Cs4GaVP4 (I222)

The starting structure is that of Cs2SiAs2 (Ibam), with Si replaced by equal parts of Ga and V and As replaced by P in one ordered arrangement.

Method
Structure relaxed by LDA in the program VASP. Also run on that structure: r2SCAN (VASP). Relaxed separately: the machine-learned potential SevenNet-0.

Computing times, on virtual CPUs of a shared server
Method | k-points | One run
LDA (VASP) | 7×7×7 | 3.4 min on 6 CPUs
r2SCAN (VASP) | 7×7×7 | 4.8 min on 12 CPUs
SevenNet-0 | n/a | under 1 s on 1 CPU
One run is the wall time to compute the 10-atom cell from scratch, at fixed geometry with those k-points, plus any analysis of its bands, orbitals and charges, which differs between methods.

The formation energy's elemental references include orthorhombic P.

Structure
The crystal is orthorhombic (I222). Its primitive cell in JSON:
{"lattice_angstrom": [[-2.9675, 3.7362, 6.9384], [2.9675, -3.7362, 6.9384], [2.9675, 3.7362, -6.9384]], "species": ["P", "P", "P", "P", "V", "Ga", "Cs", "Cs", "Cs", "Cs"], "fractional": [[0.4218, 0.8553, 0.0951], [0.5782, 0.6733, 0.4335], [0.2398, 0.1447, 0.5665], [0.7602, 0.3267, 0.9049], [0.5, 0.0, 0.5], [0.5, 0.5, 0.0], [0.9969, 0.8942, 0.5867], [0.3075, 0.4101, 0.4133], [0.6925, 0.1058, 0.1027], [0.0031, 0.5899, 0.8973]]}

Stability
At 0 K, SevenNet-0 finds no imaginary vibration in a supercell of 80 atoms.

Properties
Property | LDA | SevenNet-0 | r2SCAN
Band gap (eV) | 0.05 | n/a | 0.45
Formation energy (eV/atom) | −0.510 | −0.474 | n/a
Volume per atom (Å³) | 30.77 | 34.74 | n/a
Bulk modulus (GPa) | n/a | 19 | n/a